Relaxed structures: SnMoS4

Hydrostatic pressure was applied to SnMoS4. The atoms and the lattice relaxed at each pressure.

SnMoS4 (P3m1), at 2 GPa, relaxed in rev-vdW-DF2 (VASP):
{"group": "P3m1", "cell": {"a": 3.447, "c": 11.346}, "sites": [["Mo", "1a", 0, 0, 0.1268], ["S", "1a", 0, 0, 0.7606], ["S", "1b", "1/3", "2/3", 0.486], ["S", "1b", "1/3", "2/3", 0.9995], ["S", "1c", "2/3", "1/3", 0.2535], ["Sn", "1c", "2/3", "1/3", 0.6235]]}

SnMoS4 (P3m1), at 4 GPa, relaxed in rev-vdW-DF2 (VASP):
{"group": "P3m1", "cell": {"a": 3.423, "c": 11.116}, "sites": [["Mo", "1a", 0, 0, 0.1272], ["S", "1a", 0, 0, 0.7633], ["S", "1b", "1/3", "2/3", 0.4826], ["S", "1b", "1/3", "2/3", 0.9968], ["S", "1c", "2/3", "1/3", 0.2568], ["Sn", "1c", "2/3", "1/3", 0.6233]]}

SnMoS4 (P3m1), at 8 GPa, relaxed in rev-vdW-DF2 (VASP):
{"group": "P3m1", "cell": {"a": 3.382, "c": 10.819}, "sites": [["Mo", "1a", 0, 0, 0.1273], ["S", "1a", 0, 0, 0.7673], ["S", "1b", "1/3", "2/3", 0.4783], ["S", "1b", "1/3", "2/3", 0.9926], ["S", "1c", "2/3", "1/3", 0.261], ["Sn", "1c", "2/3", "1/3", 0.6234]]}
